Relaxed structures: CoSi

Films of CoSi with (001) faces were cut to different thicknesses. Each has the bulk's composition, and bare surfaces. The in-plane lattice was held at the bulk's, and all atoms relaxed.

The (001) surface of CoSi (P213), 4.4 Å film, relaxed in PBEsol (VASP):
8
Lattice="4.3862 0 0 0 4.3862 0 0 0 16.1072" pbc="T T F"
Si 2.782 2.893 6.643
Co 0.614 3.708 6.691
Si 0.672 1.508 7.236
Co 2.854 0.662 7.381
Co 3.725 2.856 8.726
Si 1.521 3.701 8.871
Co 1.579 1.515 9.416
Si 3.797 0.7 9.464
